Relaxed structures: Pd3PtTe6

In Pd3PtTe6, every Pt atom was replaced by Ni, Ru, Sn or Ir. Each began in the structure of Pd3PtTe6, and the atoms and the lattice relaxed within its symmetry.

NiPd3Te6 (Cm), held on the lattice of Pd3PtTe6, relaxed in PBEsol (VASP):
{"group": "Cm", "cell": {"a": 6.958, "b": 4.024, "c": 16.69, "beta": 98.03}, "sites": [["Ni", "2a", 0.3468, 0.5, 0.5406], ["Pd", "2a", 0.0521, 0, 0.1567], ["Pd", "2a", 0.1563, 0, 0.4688], ["Pd", "2a", 0.4479, 0.5, 0.843], ["Te", "2a", 0.033, 0.5, 0.6], ["Te", "2a", 0.142, 0.5, 0.925], ["Te", "2a", 0.2468, 0.5, 0.2405], ["Te", "2a", 0.2536, 0, 0.76], ["Te", "2a", 0.3579, 0, 0.0747], ["Te", "2a", 0.4638, 0, 0.3906]]}
